Nb6TaZn (I4/mmm)

Nb6TaZn was built from Nb6WZn (I4/mmm) by replacing W by Ta.

How was it computed?
r2SCAN: meta-GGA DFT, gave the structure
HSE06: hybrid DFT, relaxed for itself
PBEsol: plane-wave DFT, relaxed for itself
PET-OMat-S: machine-learned potential, relaxed for itself

Computing times, on virtual CPUs of a shared AMD EPYC server
Method | k-points | One run
r2SCAN | 9×9×9 | 79 s on 1 CPU
PBEsol | 9×9×9 | 32 s on 1 CPU
r2SCAN+SOC | 9×9×9 | 81 s on 2 CPUs
HSEsol | 7×7×7 | 32 s on 8 CPUs
HSE06 | 7×7×7 | 35 s on 8 CPUs
PET-OMat-S | n/a | under 1 s on 1 CPU
One run is the wall time to compute the 8-atom cell from scratch, at fixed geometry with those k-points, plus any analysis of its bands, orbitals and charges, which differs between methods.

HSE06 tends to make a metal's bands too wide and its moments too large, so a GGA is often nearer to measurement. The density of states is a broadened average over interpolated bands, and can be 20% or more from the value at the Fermi level itself.

Where are the atoms?
The crystal is tetragonal (I4/mmm). Its primitive cell in extended XYZ format, in Å:
8
Lattice="0 -4.6505 0 -4.6505 0 0 2.3253 -2.3253 -6.5365" pbc="T T T"
Zn -2.325 -2.325 0
Nb -2.325 -2.325 -3.333
Nb 0 -4.651 -3.203
Nb -2.325 -4.651 -4.895
Nb 0 -2.325 -1.641
Nb 0 -2.325 -4.895
Nb -2.325 -4.651 -1.641
Ta 0 0 0

What does the calculation predict?
Property | Method and value
Formation energy (eV/atom) | r2SCAN gives 0.043, HSE06 gives 0.051, PBEsol gives 0.050, PET-OMat-S gives 0.057
Volume per atom (Å³) | r2SCAN gives 17.67, HSE06 gives 17.60, PBEsol gives 17.20, PET-OMat-S gives 17.95
Bulk modulus (GPa) | PBEsol gives 176, PET-OMat-S gives 154
Density of states at E_F (states/eV per atom) | r2SCAN gives 1.15, HSE06 gives 0.91, PBEsol gives 1.20
Shear modulus (GPa) | PBEsol gives 38, PET-OMat-S gives 17
Debye temperature from elasticity (K) | PBEsol gives 258, PET-OMat-S gives 177

It has no band gap in r2SCAN, and the states at the Fermi level are mainly Nb d. It has none in HSEsol or HSE06 either.

What is known of its stability?
At 0 K, r2SCAN finds no imaginary vibration in a supercell of 216 atoms. In r2SCAN it is unstable against its elements.